Tetragonal Hg3BN3 from first principles

This crystal was modelled from Zn3BN3 (P4/mmm; itself made from Ca3BN3 by substitution) by replacing Zn by Mn, then replacing Mn by Hg.

How was it computed?
Structure relaxed by PBEsol in a DFT program. Relaxed separately: the machine-learned potential PET-OMat-S and r2SCAN.

Computing times, on virtual CPUs of a shared Intel Xeon (Granite Rapids) server
Method | k-points | One run
PBEsol | 12×12×5 | 12 s on 1 CPU
r2SCAN | 12×12×5 | 99 s on 1 CPU
HSE03 | 7×7×3 | 51 s on 4 CPUs
PET-OMat-S | n/a | under 1 s on 1 CPU
One run is the wall time to compute the 7-atom cell from scratch, at fixed geometry with those k-points, plus any analysis of its bands, orbitals and charges, which differs between methods.

A machine-learned potential finds that this structure, once disturbed, distorts and gains at least 200 meV per atom. The density of states is a broadened average over interpolated bands, and can be 20% or more from the value at the Fermi level itself.

Where are the atoms?
The crystal is tetragonal (P4/mmm). Its primitive cell in POSCAR format:
Hg3BN3
1.0
3.3583 0 0
0 3.3583 0
0 0 8.7713
B N Hg
1 3 3
Direct
0 0 0.5
0 0 0.6552
0 0 0.3448
0.5 0.5 0
0 0 0
0.5 0.5 0.7251
0.5 0.5 0.2749

What is known of its stability?
At 0 K, PBEsol finds almost no stiffness against one strain, though r2SCAN finds no imaginary vibration at the zone centre. In PBEsol it is unstable against its elements.

What does the calculation predict?
Property | PBEsol | PET-OMat-S | r2SCAN
Formation energy (eV/atom) | 0.694 | 0.719 | 0.711
Volume per atom (Å³) | 14.13 | 15.11 | 14.45
Density of states at E_F (states/eV per atom) | 0.21 | n/a | 0.18
Highest phonon at Γ (cm⁻¹) | 1598 | 1612 | 1644

It has no band gap in PBEsol, and the states at the Fermi level are mainly N p, Hg s and Hg d.